Relaxed structures: V2Rh9Al

One point defect at a time was put into V2Rh9Al: V vacancy; Rh-on-V antisite. The perfect cell has 48 atoms. Its lattice was held, and the atoms relaxed.

V2Rh9Al (P4/mmm), relaxed in r2SCAN:
{"group": "P4/mmm", "cell": {"a": 3.782, "c": 11.344}, "sites": [["Al", "1a", 0, 0, 0], ["Rh", "1c", 0.5, 0.5, 0], ["Rh", "2e", 0, 0.5, 0.5], ["Rh", "2h", 0.5, 0.5, 0.336], ["Rh", "4i", 0, 0.5, 0.1717], ["V", "2g", 0, 0, 0.328]]}

V2Rh9Al (P4/mmm), relaxed in PBEsol:
{"group": "P4/mmm", "cell": {"a": 3.763, "c": 11.3}, "sites": [["Al", "1a", 0, 0, 0], ["Rh", "1c", 0.5, 0.5, 0], ["Rh", "2e", 0, 0.5, 0.5], ["Rh", "2h", 0.5, 0.5, 0.336], ["Rh", "4i", 0, 0.5, 0.1719], ["V", "2g", 0, 0, 0.3284]]}

V2Rh9Al (P4/mmm), relaxed in r2SCAN+D3(BJ)-ATM:
{"group": "P4/mmm", "cell": {"a": 3.775, "c": 11.319}, "sites": [["Al", "1a", 0, 0, 0], ["Rh", "1c", 0.5, 0.5, 0], ["Rh", "2e", 0, 0.5, 0.5], ["Rh", "2h", 0.5, 0.5, 0.3359], ["Rh", "4i", 0, 0.5, 0.1715], ["V", "2g", 0, 0, 0.3281]]}

A neutral V vacancy in V2Rh9Al (P4/mmm), 48-atom cell, relaxed in r2SCAN:
{"group": "I4mm", "cell": {"a": 7.565, "c": 22.689}, "sites": [["Al", "2a", 0, 0, 0.499], ["Al", "2a", 0, 0, 0.9998], ["Al", "4b", 0, 0.5, 0.0019], ["Rh", "8c", 0.2498, 0.2498, 0.668], ["Rh", "8c", 0.2498, 0.2498, 0.832], ["Rh", "8c", 0.2499, 0.2499, 0.5001], ["Rh", "8d", 0, 0.249, 0.586], ["Rh", "8d", 0, 0.2495, 0.75], ["Rh", "8d", 0, 0.2501, 0.4142], ["Rh", "8d", 0, 0.2503, 0.9142], ["Rh", "8d", 0, 0.2505, 0.0854], ["Rh", "8d", 0, 0.2506, 0.25], ["V", "2a", 0, 0, 0.336], ["V", "2a", 0, 0, 0.6645], ["V", "2a", 0, 0, 0.8373], ["V", "4b", 0, 0.5, 0.1644], ["V", "4b", 0, 0.5, 0.3335]]}

A neutral V vacancy in V2Rh9Al (P4/mmm), 48-atom cell, relaxed in PBEsol:
{"group": "I4mm", "cell": {"a": 7.527, "c": 22.601}, "sites": [["Al", "2a", 0, 0, 0.4993], ["Al", "2a", 0, 0, 0], ["Al", "4b", 0, 0.5, 0.0017], ["Rh", "8c", 0.2499, 0.2499, 0.832], ["Rh", "8c", 0.2499, 0.2499, 0.5001], ["Rh", "8c", 0.2499, 0.2499, 0.668], ["Rh", "8d", 0, 0.2493, 0.5861], ["Rh", "8d", 0, 0.2496, 0.75], ["Rh", "8d", 0, 0.2498, 0.0858], ["Rh", "8d", 0, 0.25, 0.4141], ["Rh", "8d", 0, 0.2502, 0.914], ["Rh", "8d", 0, 0.2503, 0.2499], ["V", "2a", 0, 0, 0.3355], ["V", "2a", 0, 0, 0.6646], ["V", "2a", 0, 0, 0.8369], ["V", "4b", 0, 0.5, 0.1646], ["V", "4b", 0, 0.5, 0.3335]]}

A neutral V vacancy in V2Rh9Al (P4/mmm), 48-atom cell, relaxed in r2SCAN+D3(BJ)-ATM:
{"group": "I4mm", "cell": {"a": 7.55, "c": 22.638}, "sites": [["Al", "2a", 0, 0, 0.4991], ["Al", "2a", 0, 0, 0.9998], ["Al", "4b", 0, 0.5, 0.0019], ["Rh", "8c", 0.2498, 0.2498, 0.8321], ["Rh", "8c", 0.2499, 0.2499, 0.5001], ["Rh", "8c", 0.2499, 0.2499, 0.6679], ["Rh", "8d", 0, 0.249, 0.5859], ["Rh", "8d", 0, 0.2495, 0.75], ["Rh", "8d", 0, 0.2502, 0.4142], ["Rh", "8d", 0, 0.2503, 0.0854], ["Rh", "8d", 0, 0.2504, 0.9143], ["Rh", "8d", 0, 0.2504, 0.2499], ["V", "2a", 0, 0, 0.336], ["V", "2a", 0, 0, 0.6646], ["V", "2a", 0, 0, 0.8372], ["V", "4b", 0, 0.5, 0.1645], ["V", "4b", 0, 0.5, 0.3335]]}

A neutral Rh-on-V antisite in V2Rh9Al (P4/mmm), 48-atom cell, relaxed in r2SCAN:
{"group": "I4mm", "cell": {"a": 7.565, "c": 22.689}, "sites": [["Al", "2a", 0, 0, 0.4994], ["Al", "2a", 0, 0, 0.999], ["Al", "4b", 0, 0.5, 0], ["Rh", "2a", 0, 0, 0.1661], ["Rh", "8c", 0.2478, 0.2478, 0.6678], ["Rh", "8c", 0.2498, 0.2498, 0.3321], ["Rh", "8c", 0.2499, 0.2499, 0], ["Rh", "8d", 0, 0.249, 0.5855], ["Rh", "8d", 0, 0.2496, 0.7502], ["Rh", "8d", 0, 0.25, 0.4144], ["Rh", "8d", 0, 0.25, 0.9139], ["Rh", "8d", 0, 0.251, 0.0852], ["Rh", "8d", 0, 0.2511, 0.2502], ["V", "2a", 0, 0, 0.3369], ["V", "2a", 0, 0, 0.6649], ["V", "2a", 0, 0, 0.8365], ["V", "4b", 0, 0.5, 0.1636], ["V", "4b", 0, 0.5, 0.3365]]}

A neutral Rh-on-V antisite in V2Rh9Al (P4/mmm), 48-atom cell, relaxed in PBEsol:
{"group": "I4mm", "cell": {"a": 7.527, "c": 22.601}, "sites": [["Al", "2a", 0, 0, 0.4995], ["Al", "2a", 0, 0, 0.9992], ["Al", "4b", 0, 0.5, 0.4999], ["Rh", "2a", 0, 0, 0.1662], ["Rh", "8c", 0.2481, 0.2481, 0.6678], ["Rh", "8c", 0.2498, 0.2498, 0.3321], ["Rh", "8c", 0.2499, 0.2499, 0], ["Rh", "8d", 0, 0.2492, 0.5857], ["Rh", "8d", 0, 0.2497, 0.7501], ["Rh", "8d", 0, 0.2499, 0.4142], ["Rh", "8d", 0, 0.25, 0.9138], ["Rh", "8d", 0, 0.2509, 0.2502], ["Rh", "8d", 0, 0.2509, 0.0853], ["V", "2a", 0, 0, 0.3365], ["V", "2a", 0, 0, 0.665], ["V", "2a", 0, 0, 0.8361], ["V", "4b", 0, 0.5, 0.164], ["V", "4b", 0, 0.5, 0.3364]]}

A neutral Rh-on-V antisite in V2Rh9Al (P4/mmm), 48-atom cell, relaxed in r2SCAN+D3(BJ)-ATM:
{"group": "I4mm", "cell": {"a": 7.55, "c": 22.638}, "sites": [["Al", "2a", 0, 0, 0.4994], ["Al", "2a", 0, 0, 0.999], ["Al", "4b", 0, 0.5, 0], ["Rh", "2a", 0, 0, 0.1661], ["Rh", "8c", 0.2478, 0.2478, 0.6678], ["Rh", "8c", 0.2498, 0.2498, 0.3321], ["Rh", "8c", 0.2499, 0.2499, 0], ["Rh", "8d", 0, 0.249, 0.5854], ["Rh", "8d", 0, 0.2496, 0.7502], ["Rh", "8d", 0, 0.2499, 0.4145], ["Rh", "8d", 0, 0.2501, 0.914], ["Rh", "8d", 0, 0.251, 0.0851], ["Rh", "8d", 0, 0.2511, 0.2502], ["V", "2a", 0, 0, 0.3368], ["V", "2a", 0, 0, 0.6649], ["V", "2a", 0, 0, 0.8364], ["V", "4b", 0, 0.5, 0.1637], ["V", "4b", 0, 0.5, 0.3364]]}
